Tetragonal Tl2TeS4 from first principles

This crystal was derived from In2TeS4 (I4/m) by replacing In by Tl.

Method
Structure relaxed by r2SCAN in our DFT code. Also run on that structure: the hybrid HSE06 (VASP). Relaxed separately: PBEsol (our DFT code).

Computing times, on virtual CPUs of a shared AMD EPYC server
Method | k-points | One run
r2SCAN (our DFT code) | 5×5×5 | 29 s on 1 CPU
PBEsol (our DFT code) | 5×5×5 | 15 s on 1 CPU
mBJ (VASP) | 5×5×5 | not given
HSE06 (VASP) | 3×3×3 | not given
revM11 (VASP) | 3×3×3 | not given
One run is the wall time to compute the 7-atom cell from scratch, at fixed geometry with those k-points, plus any analysis of its bands, orbitals and charges, which differs between methods.

Spin-orbit coupling is left out of the properties listed below, though the crystal holds Te and Tl. The formation energy's elemental references include the S8 molecule.

Structure
The crystal is tetragonal (I4/m). Its primitive cell in JSON:
{"lattice_angstrom": [[-3.7284, 3.7284, 3.5177], [3.7284, -3.7284, 3.5177], [3.7284, 3.7284, -3.5177]], "species": ["S", "S", "S", "S", "Tl", "Tl", "Te"], "fractional": [[0.3167, 0.1745, 0.4912], [0.6833, 0.8255, 0.5088], [0.1745, 0.6833, 0.8578], [0.8255, 0.3167, 0.1422], [0.75, 0.25, 0.5], [0.25, 0.75, 0.5], [0.0, 0.0, 0.0]]}

Properties
Property | Method and value
Band gap (eV) | r2SCAN gives 1.16, HSE06 gives 1.69, PBEsol gives 0.82
Formation energy (eV/atom) | r2SCAN gives −0.130, PBEsol gives −0.069
Volume per atom (Å³) | r2SCAN gives 27.94, PBEsol gives 26.58
Mean static permittivity | r2SCAN gives 26.7

In r2SCAN the gap is indirect; the valence edge is mainly Te p; the conduction edge is mainly S p and Tl s. revM11 typically makes a semiconductor's gap 4.3 eV too wide. The hybrid revM11 in the program VASP disagrees on the band gap, giving 6.31 eV.

Stability
At 0 K, r2SCAN finds no imaginary vibration at the zone centre, though the machine-learned potential PET-OMAD-S finds it unstable against strain.